Orthorhombic Gd2AuCd11 from first principles

The starting structure is that of Ce2AuCu11 (Pmc21), with Ce replaced by Gd, and Cu replaced by Cd.

VASP relaxed the atoms and the lattice in PBE+U, with PBE PAW potentials (Cd, Gd, Au), a 520 eV cutoff, Gaussian smearing of 0.1 eV, U = 6 eV on Gd f and 5×2×3 k-points along the computed cell's own vectors. The spins are collinear and spin–orbit coupling is left out, so no moment has an orbital part. An atom's moment is the part within a sphere round it, so the atoms' moments needn't add up to the cell's. In a test, a search of spin orders like the one below ended with antiparallel spins for three in four known antiferromagnets, and with parallel ones for seven in eight ferromagnets.

Computing times, on virtual CPUs of a shared Intel Xeon server
Method | k-points | Work | Runs | Total CPU time
PBE+U (VASP) | 5×2×3 | 1 cell of 28 atoms, relaxed | 10 | 41 h
A total includes any relaxation, mostly from another method's geometry, and further runs for band edges, spin states, other properties or references, whose cells and meshes can differ.

A machine-learned potential finds that the relaxed structure, once disturbed, distorts and gains about 31 meV per atom or more. The PBE+U formation energy is against the pure elements, each relaxed by the same method, and has no fitted corrections. In a test on known compounds, such values lay typically 0.05 eV per atom from measured enthalpies, and over 0.18 in one case of ten. It doesn't show whether the crystal is stable against other compounds.

The crystal is orthorhombic (Pmc21). Its 28-atom cell in fractional coordinates:
a, b, c = 6.052, 11.678, 9.271 Å; α, β, γ = 90°, 90°, 90°
Cd 0.5 0.5199 0.6891
Cd 0.5 0.4801 0.1891
Cd 0 0.9786 0.3099
Cd 0 0.0214 0.8099
Cd 0.5 0.3156 0.939
Cd 0.5 0.6844 0.439
Cd 0 0.1711 0.0633
Cd 0 0.8289 0.5633
Cd 0.7357 0.9437 0.0601
Cd 0.2643 0.0563 0.5601
Cd 0.2385 0.559 0.9379
Cd 0.7615 0.441 0.4379
Cd 0.7615 0.559 0.9379
Cd 0.2385 0.441 0.4379
Cd 0.2643 0.9437 0.0601
Cd 0.7357 0.0563 0.5601
Cd 0.5 0.2717 0.6144
Cd 0.5 0.7283 0.1144
Cd 0 0.2257 0.3962
Cd 0 0.7743 0.8962
Cd 0 0.5951 0.6414
Cd 0 0.4049 0.1414
Gd 0.5 0.1804 0.2506
Gd 0.5 0.8196 0.7506
Gd 0 0.3118 0.7564
Gd 0 0.6882 0.2564
Au 0.5 0.9215 0.3437
Au 0.5 0.0785 0.8437

Spin moments in μB, in the same order of atoms:
PBE+U: 0.00 0.00 0.00 0.00 0.00 0.00 0.00 0.00 0.00 0.00 0.00 0.00 0.00 0.00 0.00 0.00 −0.01 0.01 0.00 0.00 0.00 0.00 7.00 −7.00 −7.02 7.02 0.00 0.00

Net spin moment of the 28-atom cell: PBE+U gives 0.00 μB
Formation energy: PBE+U gives −0.147 eV/atom
Volume: PBE+U gives 23.40 Å³ per atom

In PBE+U the state given has antiparallel spins that cancel, and no gap or one of under 0.1 eV. Its spins started with sizes of 7 μB on Gd. The crystal was first relaxed from a start with parallel spins, and two other patterns of signs were then tried at that geometry. The lower lay 4 meV per atom of Gd below the first state, so it was relaxed in its turn and is the one given. The first had parallel spins, with a net moment of 29.75 μB for this cell. So small a difference leaves the true order open. The relaxation kept the symmetry of the atoms and their starting spins. Any distortions of under 0.02 Å were then averaged out.